Relaxed structures: BaSe

Hydrostatic pressure was applied to BaSe. The atoms and the lattice relaxed at each pressure.

BaSe (Fm-3m), at 0.5 GPa, relaxed in r2SCAN (VASP):
{"group": "Fm-3m", "cell": {"a": 6.644}, "sites": [["Ba", "4a", 0, 0, 0], ["Se", "4b", 0, 0, 0.5]]}

BaSe (Fm-3m), at 1 GPa, relaxed in r2SCAN (VASP):
{"group": "Fm-3m", "cell": {"a": 6.618}, "sites": [["Ba", "4a", 0, 0, 0], ["Se", "4b", 0, 0, 0.5]]}

BaSe (Fm-3m), at 1.5 GPa, relaxed in r2SCAN (VASP):
{"group": "Fm-3m", "cell": {"a": 6.593}, "sites": [["Ba", "4a", 0, 0, 0], ["Se", "4b", 0, 0, 0.5]]}
